Relaxed structures: SnReS4

In SnReS4, one S atom in 16 (next to 3 Re) was replaced by Br, Sb or I. All runs used one cell of 24 atoms, in which the atoms and the lattice relaxed.

Br substituting for S (next to 3 Re) in SnReS4 (P-6m2), 1 in 16, relaxed in PBE+D3(BJ) (VASP):
{"group": "P3m1", "cell": {"a": 6.86, "c": 11.784}, "sites": [["Br", "1a", 0, 0, 0.3581], ["Re", "1c", "2/3", "1/3", 0.4974], ["Re", "3d", 0.1762, 0.3524, 0.508], ["S", "1a", 0, 0, 0.6155], ["S", "1c", "2/3", "1/3", 0.1361], ["S", "1c", "2/3", "1/3", 0.8574], ["S", "3d", 0.0003, 0.5002, 0.3847], ["S", "3d", 0.1653, 0.3305, 0.8592], ["S", "3d", 0.1688, 0.3376, 0.1379], ["S", "3d", 0.5014, 0.0028, 0.6249], ["Sn", "1a", 0, 0, 0.0016], ["Sn", "3d", 0.5, 0, 0.9965]]}

Sb substituting for S (next to 3 Re) in SnReS4 (P-6m2), 1 in 16, relaxed in PBE+D3(BJ) (VASP):
{"group": "P3m1", "cell": {"a": 6.846, "c": 11.691}, "sites": [["Re", "1c", "2/3", "1/3", 0.5034], ["Re", "3d", 0.1769, 0.3537, 0.5027], ["S", "1a", 0, 0, 0.6079], ["S", "1c", "2/3", "1/3", 0.1378], ["S", "1c", "2/3", "1/3", 0.8566], ["S", "3d", 0.1617, 0.3234, 0.8623], ["S", "3d", 0.1712, 0.3424, 0.1449], ["S", "3d", 0.5016, 0.0033, 0.3802], ["S", "3d", 0.5019, 0.0039, 0.6254], ["Sb", "1a", 0, 0, 0.3453], ["Sn", "1a", 0, 0, 0.011], ["Sn", "3d", 0, 0.5, 0.9972]]}

I substituting for S (next to 3 Re) in SnReS4 (P-6m2), 1 in 16, relaxed in PBE+D3(BJ) (VASP):
{"group": "P3m1", "cell": {"a": 6.894, "c": 11.804}, "sites": [["I", "1a", 0, 0, 0.3539], ["Re", "1c", "2/3", "1/3", 0.5032], ["Re", "3d", 0.1778, 0.3556, 0.5067], ["S", "1a", 0, 0, 0.6135], ["S", "1c", "2/3", "1/3", 0.1355], ["S", "1c", "2/3", "1/3", 0.8561], ["S", "3d", 0.1647, 0.3293, 0.8595], ["S", "3d", 0.1694, 0.3389, 0.1376], ["S", "3d", 0.5012, 0.0023, 0.3867], ["S", "3d", 0.5018, 0.0036, 0.626], ["Sn", "1a", 0, 0, 0.0019], ["Sn", "3d", 0.5006, 0.0012, 0.9954]]}
